Trigonal MnAsTe2 from first principles

MnAsTe2 was modelled from AsTe (Fm-3m) by making a 3 + 3 superlattice of As and Mn (111) planes.

Structure relaxed by PBEsol in the program VASP. Also run on that structure: r2SCAN (VASP). Relaxed separately: the machine-learned potential PET-OMat-S.

Computing times, on virtual CPUs of a shared AMD EPYC server
Method | k-points | One run
PBEsol (VASP) | 9×9×2 | not given
r2SCAN (VASP) | 9×9×2 | not given
PET-OMat-S | n/a | under 1 s on 1 CPU
PBEsol+DMFT (w2dynamics) | 10×10×2 | 23 min on 8 CPUs
One run is the wall time to compute the 12-atom cell from scratch, at fixed geometry with those k-points, plus any analysis of its bands, orbitals and charges, which differs between methods. DMFT's k-points and times are for primitive cells, which can have fewer atoms, and one run covers its bands and all the iterations of its loop.

The formation energy's elemental references include antiferromagnetic fcc Mn. The density of states is a broadened average over interpolated bands, and can be 20% or more from the value at the Fermi level itself. The spins were started parallel, and another order may lie lower.

The crystal is trigonal (P-3m1). Its primitive cell in extended XYZ format, in Å:
12
Lattice="1.9767 -3.4237 0 -3.9533 0 0 0 0 -20.7281" pbc="T T T"
Mn 0 0 -20.515
Mn -1.977 -1.141 -14.032
Mn 0 -2.282 -17.273
As 0 0 -10.439
As -1.977 -1.141 -3.38
As 0 -2.282 -6.909
Te -1.977 -1.141 -18.906
Te -1.977 -1.141 -8.752
Te 0 -2.282 -1.328
Te 0 -2.282 -12.491
Te 0 0 -5.066
Te 0 0 -15.641

Property | PBEsol | PET-OMat-S | r2SCAN
Formation energy (eV/atom) | 0.070 | 0.024 | n/a
Spin moment per atom (μB) | 1.00 | n/a | 1.06
Volume per atom (Å³) | 23.38 | 25.04 | n/a
Density of states within 0.4 eV of E_F (states/eV per atom) | 0.63 | n/a | 0.42

It has no band gap in PBEsol, and the states at the Fermi level are mainly Mn d and As p. Dynamical mean-field theory (PBEsol+DMFT in w2dynamics; U = 6 eV and J = 0.76 eV on Mn d; a static U of 2 eV on As p and 2 eV on Te p) describes the paramagnet at 600 K. Such results depend on U and J, and some true Mott insulators stay metals. The paramagnet is a bad metal, in which d electrons of Mn scatter too strongly to form quasiparticles, so it has no mass enhancement. It has unscreened d moments of up to 4.0 μB.

At 0 K, PET-OMat-S finds almost no stiffness against one strain. In PBEsol it is unstable against its elements.